Relaxed structures: PbSi5Ge6

Hydrostatic pressure was applied to PbSi5Ge6. The atoms and the lattice relaxed at each pressure.

PbSi5Ge6 (P3m1), relaxed in BEEF-vdW (VASP):
{"group": "P3m1", "cell": {"a": 4.024, "c": 20.305}, "sites": [["Ge", "1a", 0, 0, 0.6472], ["Ge", "1a", 0, 0, 0.9737], ["Ge", "1c", "2/3", "1/3", 0.0166], ["Ge", "1c", "2/3", "1/3", 0.3715], ["Ge", "1c", "2/3", "1/3", 0.69], ["Ge", "1c", "2/3", "1/3", 0.8142], ["Pb", "1a", 0, 0, 0.3067], ["Si", "1a", 0, 0, 0.172], ["Si", "1a", 0, 0, 0.5266], ["Si", "1a", 0, 0, 0.8533], ["Si", "1c", "2/3", "1/3", 0.1372], ["Si", "1c", "2/3", "1/3", 0.491]]}

PbSi5Ge6 (P3m1), relaxed in HSE06 (our DFT code):
{"group": "P3m1", "cell": {"a": 3.984, "c": 19.913}, "sites": [["Ge", "1a", 0, 0, 0.6472], ["Ge", "1a", 0, 0, 0.9745], ["Ge", "1c", "2/3", "1/3", 0.017], ["Ge", "1c", "2/3", "1/3", 0.3688], ["Ge", "1c", "2/3", "1/3", 0.6896], ["Ge", "1c", "2/3", "1/3", 0.814], ["Pb", "1a", 0, 0, 0.308], ["Si", "1a", 0, 0, 0.1746], ["Si", "1a", 0, 0, 0.5256], ["Si", "1a", 0, 0, 0.8531], ["Si", "1c", "2/3", "1/3", 0.1386], ["Si", "1c", "2/3", "1/3", 0.4891]]}

PbSi5Ge6 (P3m1), at 0.5 GPa, relaxed in r2SCAN (our DFT code):
{"group": "P3m1", "cell": {"a": 3.966, "c": 19.931}, "sites": [["Ge", "1a", 0, 0, 0.6477], ["Ge", "1a", 0, 0, 0.974], ["Ge", "1c", "2/3", "1/3", 0.0164], ["Ge", "1c", "2/3", "1/3", 0.3704], ["Ge", "1c", "2/3", "1/3", 0.6901], ["Ge", "1c", "2/3", "1/3", 0.8139], ["Pb", "1a", 0, 0, 0.3071], ["Si", "1a", 0, 0, 0.1731], ["Si", "1a", 0, 0, 0.5266], ["Si", "1a", 0, 0, 0.8531], ["Si", "1c", "2/3", "1/3", 0.1376], ["Si", "1c", "2/3", "1/3", 0.4901]]}

PbSi5Ge6 (P3m1), at 0.5 GPa, relaxed in PBEsol (our DFT code):
{"group": "P3m1", "cell": {"a": 3.96, "c": 19.884}, "sites": [["Ge", "1a", 0, 0, 0.6477], ["Ge", "1a", 0, 0, 0.9741], ["Ge", "1c", "2/3", "1/3", 0.0165], ["Ge", "1c", "2/3", "1/3", 0.3705], ["Ge", "1c", "2/3", "1/3", 0.69], ["Ge", "1c", "2/3", "1/3", 0.8141], ["Pb", "1a", 0, 0, 0.3066], ["Si", "1a", 0, 0, 0.1728], ["Si", "1a", 0, 0, 0.5265], ["Si", "1a", 0, 0, 0.853], ["Si", "1c", "2/3", "1/3", 0.1377], ["Si", "1c", "2/3", "1/3", 0.4905]]}

PbSi5Ge6 (P3m1), at 0.5 GPa, relaxed in BEEF-vdW (VASP):
{"group": "P3m1", "cell": {"a": 4.013, "c": 20.254}, "sites": [["Ge", "1a", 0, 0, 0.6472], ["Ge", "1a", 0, 0, 0.9737], ["Ge", "1c", "2/3", "1/3", 0.0166], ["Ge", "1c", "2/3", "1/3", 0.3715], ["Ge", "1c", "2/3", "1/3", 0.69], ["Ge", "1c", "2/3", "1/3", 0.8142], ["Pb", "1a", 0, 0, 0.3065], ["Si", "1a", 0, 0, 0.172], ["Si", "1a", 0, 0, 0.5266], ["Si", "1a", 0, 0, 0.8533], ["Si", "1c", "2/3", "1/3", 0.1373], ["Si", "1c", "2/3", "1/3", 0.491]]}

PbSi5Ge6 (P3m1), at 0.5 GPa, relaxed in HSE06 (our DFT code):
{"group": "P3m1", "cell": {"a": 3.975, "c": 19.872}, "sites": [["Ge", "1a", 0, 0, 0.6472], ["Ge", "1a", 0, 0, 0.9745], ["Ge", "1c", "2/3", "1/3", 0.017], ["Ge", "1c", "2/3", "1/3", 0.3689], ["Ge", "1c", "2/3", "1/3", 0.6896], ["Ge", "1c", "2/3", "1/3", 0.814], ["Pb", "1a", 0, 0, 0.3079], ["Si", "1a", 0, 0, 0.1745], ["Si", "1a", 0, 0, 0.5256], ["Si", "1a", 0, 0, 0.8531], ["Si", "1c", "2/3", "1/3", 0.1386], ["Si", "1c", "2/3", "1/3", 0.4892]]}

PbSi5Ge6 (P3m1), at 1 GPa, relaxed in r2SCAN (our DFT code):
{"group": "P3m1", "cell": {"a": 3.958, "c": 19.89}, "sites": [["Ge", "1a", 0, 0, 0.6477], ["Ge", "1a", 0, 0, 0.974], ["Ge", "1c", "2/3", "1/3", 0.0164], ["Ge", "1c", "2/3", "1/3", 0.3704], ["Ge", "1c", "2/3", "1/3", 0.6901], ["Ge", "1c", "2/3", "1/3", 0.8139], ["Pb", "1a", 0, 0, 0.307], ["Si", "1a", 0, 0, 0.1731], ["Si", "1a", 0, 0, 0.5266], ["Si", "1a", 0, 0, 0.8531], ["Si", "1c", "2/3", "1/3", 0.1376], ["Si", "1c", "2/3", "1/3", 0.4901]]}

PbSi5Ge6 (P3m1), at 1 GPa, relaxed in PBEsol (our DFT code):
{"group": "P3m1", "cell": {"a": 3.951, "c": 19.842}, "sites": [["Ge", "1a", 0, 0, 0.6477], ["Ge", "1a", 0, 0, 0.9741], ["Ge", "1c", "2/3", "1/3", 0.0165], ["Ge", "1c", "2/3", "1/3", 0.3705], ["Ge", "1c", "2/3", "1/3", 0.6901], ["Ge", "1c", "2/3", "1/3", 0.8141], ["Pb", "1a", 0, 0, 0.3065], ["Si", "1a", 0, 0, 0.1728], ["Si", "1a", 0, 0, 0.5265], ["Si", "1a", 0, 0, 0.8531], ["Si", "1c", "2/3", "1/3", 0.1377], ["Si", "1c", "2/3", "1/3", 0.4905]]}

PbSi5Ge6 (P3m1), at 1 GPa, relaxed in BEEF-vdW (VASP):
{"group": "P3m1", "cell": {"a": 4.002, "c": 20.204}, "sites": [["Ge", "1a", 0, 0, 0.6472], ["Ge", "1a", 0, 0, 0.9737], ["Ge", "1c", "2/3", "1/3", 0.0167], ["Ge", "1c", "2/3", "1/3", 0.3715], ["Ge", "1c", "2/3", "1/3", 0.6901], ["Ge", "1c", "2/3", "1/3", 0.8142], ["Pb", "1a", 0, 0, 0.3064], ["Si", "1a", 0, 0, 0.1721], ["Si", "1a", 0, 0, 0.5266], ["Si", "1a", 0, 0, 0.8533], ["Si", "1c", "2/3", "1/3", 0.1373], ["Si", "1c", "2/3", "1/3", 0.491]]}

PbSi5Ge6 (P3m1), at 1 GPa, relaxed in HSE06 (our DFT code):
{"group": "P3m1", "cell": {"a": 3.966, "c": 19.835}, "sites": [["Ge", "1a", 0, 0, 0.6472], ["Ge", "1a", 0, 0, 0.9745], ["Ge", "1c", "2/3", "1/3", 0.017], ["Ge", "1c", "2/3", "1/3", 0.369], ["Ge", "1c", "2/3", "1/3", 0.6896], ["Ge", "1c", "2/3", "1/3", 0.814], ["Pb", "1a", 0, 0, 0.3078], ["Si", "1a", 0, 0, 0.1744], ["Si", "1a", 0, 0, 0.5256], ["Si", "1a", 0, 0, 0.8531], ["Si", "1c", "2/3", "1/3", 0.1386], ["Si", "1c", "2/3", "1/3", 0.4892]]}

PbSi5Ge6 (P3m1), at 1.5 GPa, relaxed in r2SCAN (our DFT code):
{"group": "P3m1", "cell": {"a": 3.949, "c": 19.85}, "sites": [["Ge", "1a", 0, 0, 0.6477], ["Ge", "1a", 0, 0, 0.974], ["Ge", "1c", "2/3", "1/3", 0.0165], ["Ge", "1c", "2/3", "1/3", 0.3704], ["Ge", "1c", "2/3", "1/3", 0.6901], ["Ge", "1c", "2/3", "1/3", 0.8139], ["Pb", "1a", 0, 0, 0.3069], ["Si", "1a", 0, 0, 0.1731], ["Si", "1a", 0, 0, 0.5266], ["Si", "1a", 0, 0, 0.8531], ["Si", "1c", "2/3", "1/3", 0.1376], ["Si", "1c", "2/3", "1/3", 0.4901]]}

PbSi5Ge6 (P3m1), at 1.5 GPa, relaxed in PBEsol (our DFT code):
{"group": "P3m1", "cell": {"a": 3.942, "c": 19.801}, "sites": [["Ge", "1a", 0, 0, 0.6476], ["Ge", "1a", 0, 0, 0.9741], ["Ge", "1c", "2/3", "1/3", 0.0166], ["Ge", "1c", "2/3", "1/3", 0.3705], ["Ge", "1c", "2/3", "1/3", 0.6901], ["Ge", "1c", "2/3", "1/3", 0.8141], ["Pb", "1a", 0, 0, 0.3064], ["Si", "1a", 0, 0, 0.1728], ["Si", "1a", 0, 0, 0.5264], ["Si", "1a", 0, 0, 0.8531], ["Si", "1c", "2/3", "1/3", 0.1378], ["Si", "1c", "2/3", "1/3", 0.4905]]}

PbSi5Ge6 (P3m1), at 1.5 GPa, relaxed in BEEF-vdW (VASP):
{"group": "P3m1", "cell": {"a": 3.992, "c": 20.156}, "sites": [["Ge", "1a", 0, 0, 0.6472], ["Ge", "1a", 0, 0, 0.9737], ["Ge", "1c", "2/3", "1/3", 0.0167], ["Ge", "1c", "2/3", "1/3", 0.3715], ["Ge", "1c", "2/3", "1/3", 0.6901], ["Ge", "1c", "2/3", "1/3", 0.8142], ["Pb", "1a", 0, 0, 0.3063], ["Si", "1a", 0, 0, 0.1721], ["Si", "1a", 0, 0, 0.5266], ["Si", "1a", 0, 0, 0.8533], ["Si", "1c", "2/3", "1/3", 0.1374], ["Si", "1c", "2/3", "1/3", 0.491]]}

PbSi5Ge6 (P3m1), at 1.5 GPa, relaxed in HSE06 (our DFT code):
{"group": "P3m1", "cell": {"a": 3.957, "c": 19.798}, "sites": [["Ge", "1a", 0, 0, 0.6472], ["Ge", "1a", 0, 0, 0.9745], ["Ge", "1c", "2/3", "1/3", 0.017], ["Ge", "1c", "2/3", "1/3", 0.369], ["Ge", "1c", "2/3", "1/3", 0.6897], ["Ge", "1c", "2/3", "1/3", 0.814], ["Pb", "1a", 0, 0, 0.3076], ["Si", "1a", 0, 0, 0.1744], ["Si", "1a", 0, 0, 0.5256], ["Si", "1a", 0, 0, 0.8531], ["Si", "1c", "2/3", "1/3", 0.1386], ["Si", "1c", "2/3", "1/3", 0.4893]]}
